Relaxed structures: InGa3Te4

The amount of Cl in InGa3Te4 was varied, by putting it in place of one Te atom (site 2 of 4) in cells of 32 and 8 atoms. In each cell the atoms and the lattice relaxed.

Cl substituting for Te (site 2 of 4) in InGa3Te4 (P3m1), 6.25% Cl, spin-polarized, relaxed in PBE+D3(BJ) (GPAW):
{"group": "P3m1", "cell": {"a": 8.272, "c": 16.698}, "sites": [["Cl", "1a", 0, 0, 0.8689], ["Ga", "1a", 0, 0, 0.427], ["Ga", "1a", 0, 0, 0.5736], ["Ga", "1c", "2/3", "1/3", 0.9149], ["Ga", "3d", 0.1749, 0.3498, 0.9161], ["Ga", "3d", 0.5007, 0.0014, 0.4282], ["Ga", "3d", 0.5009, 0.0019, 0.5751], ["In", "1c", "2/3", "1/3", 0.0722], ["In", "3d", 0.1712, 0.3424, 0.0727], ["Te", "1a", 0, 0, 0.1552], ["Te", "1b", "1/3", "2/3", 0.3543], ["Te", "1b", "1/3", "2/3", 0.6486], ["Te", "3d", 0.3313, 0.1657, 0.6504], ["Te", "3d", 0.3338, 0.1669, 0.3523], ["Te", "3d", 0.5002, 0.0004, 0.8366], ["Te", "3d", 0.5012, 0.0023, 0.1638]]}

Cl substituting for Te (site 2 of 4) in InGa3Te4 (P3m1), 25% Cl, spin-polarized, relaxed in PBE+D3(BJ) (GPAW):
8
Lattice="2.0956 -3.6297 0 -4.1912 0 0 0 0 -16.3213" pbc="T T T"
Ga 0 0 -14.714
Cl 0 -2.42 -13.786
Te -2.096 -1.21 -10.69
Ga 0 -2.42 -9.468
Ga 0 -2.42 -7.012
Te -2.096 -1.21 -5.782
Te 0 -2.42 -2.657
In 0 0 -1.177
